Relaxed structures: CaRhCu4

In CaRhCu4, one Cu atom in 16 was replaced by Ni, Zn or Ag. All runs used one cell of 24 atoms, in which the atoms and the lattice relaxed.

CaRhCu4 (F-43m), relaxed in PBEsol (our DFT code):
{"group": "F-43m", "cell": {"a": 6.922}, "sites": [["Ca", "4a", 0, 0, 0], ["Cu", "16e", 0.1242, 0.1242, 0.6242], ["Rh", "4c", 0.25, 0.25, 0.25]]}

CaRhCu4 (F-43m), relaxed in optPBE-vdW (VASP):
{"group": "F-43m", "cell": {"a": 7.081}, "sites": [["Ca", "4a", 0, 0, 0], ["Cu", "16e", 0.1242, 0.1242, 0.6242], ["Rh", "4c", 0.25, 0.25, 0.25]]}

CaRhCu4 (F-43m), relaxed in HSE06 (our DFT code):
{"group": "F-43m", "cell": {"a": 7.044}, "sites": [["Ca", "4a", 0, 0, 0], ["Cu", "16e", 0.1242, 0.1242, 0.6242], ["Rh", "4c", 0.25, 0.25, 0.25]]}

Ni substituting for Cu in CaRhCu4 (F-43m), 1 in 16, relaxed in r2SCAN (our DFT code):
{"group": "R3m", "cell": {"a": 9.826, "c": 12.067}, "sites": [["Ca", "3a", 0, 0, 0.9979], ["Ca", "9b", 0.0003, 0.5001, 0.0006], ["Cu", "9b", 0.0002, 0.5001, 0.624], ["Cu", "9b", 0.0839, 0.1679, 0.7903], ["Cu", "9b", 0.1657, 0.0829, 0.4603], ["Cu", "18c", 0.0842, 0.4166, 0.7921], ["Ni", "3a", 0, 0, 0.6245], ["Rh", "3a", 0, 0, 0.249], ["Rh", "9b", 0.007, 0.5035, 0.2502]]}

Ni substituting for Cu in CaRhCu4 (F-43m), 1 in 16, relaxed in PBEsol (our DFT code):
{"group": "R3m", "cell": {"a": 9.768, "c": 11.992}, "sites": [["Ca", "3a", 0, 0, 0.9982], ["Ca", "9b", 0, 0.5, 0.0004], ["Cu", "9b", 0.0001, 0.5001, 0.6241], ["Cu", "9b", 0.0839, 0.1678, 0.7906], ["Cu", "9b", 0.1657, 0.0828, 0.46], ["Cu", "18c", 0.0841, 0.4165, 0.792], ["Ni", "3a", 0, 0, 0.6245], ["Rh", "3a", 0, 0, 0.2494], ["Rh", "9b", 0.0061, 0.5031, 0.2501]]}

Ni substituting for Cu in CaRhCu4 (F-43m), 1 in 16, relaxed in optPBE-vdW (VASP):
{"group": "R3m", "cell": {"a": 9.989, "c": 12.262}, "sites": [["Ca", "3a", 0, 0, 0.9979], ["Ca", "9b", 0.0001, 0.5001, 0.0005], ["Cu", "9b", 0.0001, 0.5, 0.6241], ["Cu", "9b", 0.0839, 0.1678, 0.7903], ["Cu", "9b", 0.1658, 0.0829, 0.4605], ["Cu", "18c", 0.0842, 0.4167, 0.792], ["Ni", "3a", 0, 0, 0.6248], ["Rh", "3a", 0, 0, 0.2488], ["Rh", "9b", 0.0069, 0.5035, 0.2501]]}

Ni substituting for Cu in CaRhCu4 (F-43m), 1 in 16, relaxed in HSE06 (our DFT code):
{"group": "R3m", "cell": {"a": 9.932, "c": 12.195}, "sites": [["Ca", "3a", 0, 0, 0.998], ["Ca", "9b", 0.1672, 0.3344, 0.3337], ["Cu", "9b", 0, 0.5, 0.6241], ["Cu", "9b", 0.0839, 0.1678, 0.7903], ["Cu", "9b", 0.1655, 0.0827, 0.4606], ["Cu", "18c", 0.0841, 0.4165, 0.7921], ["Ni", "3a", 0, 0, 0.6247], ["Rh", "3a", 0, 0, 0.2489], ["Rh", "9b", 0.0057, 0.5029, 0.2499]]}

Zn substituting for Cu in CaRhCu4 (F-43m), 1 in 16, relaxed in r2SCAN (our DFT code):
{"group": "R3m", "cell": {"a": 9.867, "c": 12.106}, "sites": [["Ca", "3a", 0, 0, 0.0003], ["Ca", "9b", 0.0039, 0.502, 0.0005], ["Cu", "9b", 0.0007, 0.5004, 0.6239], ["Cu", "9b", 0.0841, 0.1682, 0.7922], ["Cu", "9b", 0.1665, 0.0833, 0.4576], ["Cu", "18c", 0.0842, 0.4163, 0.792], ["Rh", "3a", 0, 0, 0.2495], ["Rh", "9b", 0.0042, 0.5021, 0.2511], ["Zn", "3a", 0, 0, 0.6227]]}

Zn substituting for Cu in CaRhCu4 (F-43m), 1 in 16, relaxed in PBEsol (our DFT code):
{"group": "R3m", "cell": {"a": 9.807, "c": 12.033}, "sites": [["Ca", "3a", 0, 0, 0.0005], ["Ca", "9b", 0.0037, 0.5019, 0.0004], ["Cu", "9b", 0.0007, 0.5004, 0.624], ["Cu", "9b", 0.084, 0.1681, 0.7924], ["Cu", "9b", 0.1664, 0.0832, 0.4575], ["Cu", "18c", 0.0841, 0.4162, 0.792], ["Rh", "3a", 0, 0, 0.2496], ["Rh", "9b", 0.0031, 0.5016, 0.2508], ["Zn", "3a", 0, 0, 0.6229]]}

Zn substituting for Cu in CaRhCu4 (F-43m), 1 in 16, relaxed in optPBE-vdW (VASP):
{"group": "R3m", "cell": {"a": 10.03, "c": 12.308}, "sites": [["Ca", "3a", 0, 0, 0.0003], ["Ca", "9b", 0.0039, 0.5019, 0.0005], ["Cu", "9b", 0.0008, 0.5004, 0.624], ["Cu", "9b", 0.0841, 0.1681, 0.7922], ["Cu", "9b", 0.1667, 0.0833, 0.4574], ["Cu", "18c", 0.0842, 0.4164, 0.7919], ["Rh", "3a", 0, 0, 0.2495], ["Rh", "9b", 0.0047, 0.5023, 0.2512], ["Zn", "3a", 0, 0, 0.6226]]}

Zn substituting for Cu in CaRhCu4 (F-43m), 1 in 16, relaxed in HSE06 (our DFT code):
{"group": "R3m", "cell": {"a": 9.982, "c": 12.248}, "sites": [["Ca", "3a", 0, 0, 0.9998], ["Ca", "9b", 0.0047, 0.5023, 0.0007], ["Cu", "9b", 0.0006, 0.5003, 0.6238], ["Cu", "9b", 0.0842, 0.1684, 0.7915], ["Cu", "9b", 0.1667, 0.0834, 0.4579], ["Cu", "18c", 0.0843, 0.4165, 0.7919], ["Rh", "3a", 0, 0, 0.2492], ["Rh", "9b", 0.0078, 0.5039, 0.2519], ["Zn", "3a", 0, 0, 0.6224]]}

Ag substituting for Cu in CaRhCu4 (F-43m), 1 in 16, relaxed in r2SCAN (our DFT code):
{"group": "R3m", "cell": {"a": 9.884, "c": 12.241}, "sites": [["Ag", "3a", 0, 0, 0.6236], ["Ca", "3a", 0, 0, 0.0049], ["Ca", "9b", 0.1668, 0.3336, 0.332], ["Cu", "9b", 0.0008, 0.5004, 0.6246], ["Cu", "9b", 0.084, 0.168, 0.7995], ["Cu", "9b", 0.1669, 0.0834, 0.4514], ["Cu", "18c", 0.0831, 0.4151, 0.7925], ["Rh", "3a", 0, 0, 0.251], ["Rh", "9b", 0.1721, 0.3442, 0.581]]}

Ag substituting for Cu in CaRhCu4 (F-43m), 1 in 16, relaxed in PBEsol (our DFT code):
{"group": "R3m", "cell": {"a": 9.823, "c": 12.159}, "sites": [["Ag", "3a", 0, 0, 0.6238], ["Ca", "3a", 0, 0, 0.0043], ["Ca", "9b", 0.1667, 0.3334, 0.3322], ["Cu", "9b", 0.0007, 0.5003, 0.6246], ["Cu", "9b", 0.0841, 0.1681, 0.799], ["Cu", "9b", 0.1669, 0.0834, 0.4519], ["Cu", "18c", 0.0833, 0.4154, 0.7924], ["Rh", "3a", 0, 0, 0.2505], ["Rh", "9b", 0.1715, 0.343, 0.5814]]}

Ag substituting for Cu in CaRhCu4 (F-43m), 1 in 16, relaxed in optPBE-vdW (VASP):
{"group": "R3m", "cell": {"a": 10.045, "c": 12.442}, "sites": [["Ag", "3a", 0, 0, 0.6236], ["Ca", "3a", 0, 0, 0.0047], ["Ca", "9b", 0.1668, 0.3337, 0.3321], ["Cu", "9b", 0.001, 0.5005, 0.6248], ["Cu", "9b", 0.0839, 0.1678, 0.7992], ["Cu", "9b", 0.1669, 0.0835, 0.4515], ["Cu", "18c", 0.083, 0.4152, 0.7927], ["Rh", "3a", 0, 0, 0.2511], ["Rh", "9b", 0.1718, 0.3436, 0.5807]]}

Ag substituting for Cu in CaRhCu4 (F-43m), 1 in 16, relaxed in HSE06 (our DFT code):
{"group": "R3m", "cell": {"a": 9.996, "c": 12.375}, "sites": [["Ag", "3a", 0, 0, 0.6236], ["Ca", "3a", 0, 0, 0.0044], ["Ca", "9b", 0, 0.5, 0.9988], ["Cu", "9b", 0.0012, 0.5006, 0.6247], ["Cu", "9b", 0.0839, 0.1679, 0.799], ["Cu", "9b", 0.1668, 0.0834, 0.4518], ["Cu", "18c", 0.0831, 0.4152, 0.7927], ["Rh", "3a", 0, 0, 0.2515], ["Rh", "9b", 0.1717, 0.3435, 0.5805]]}
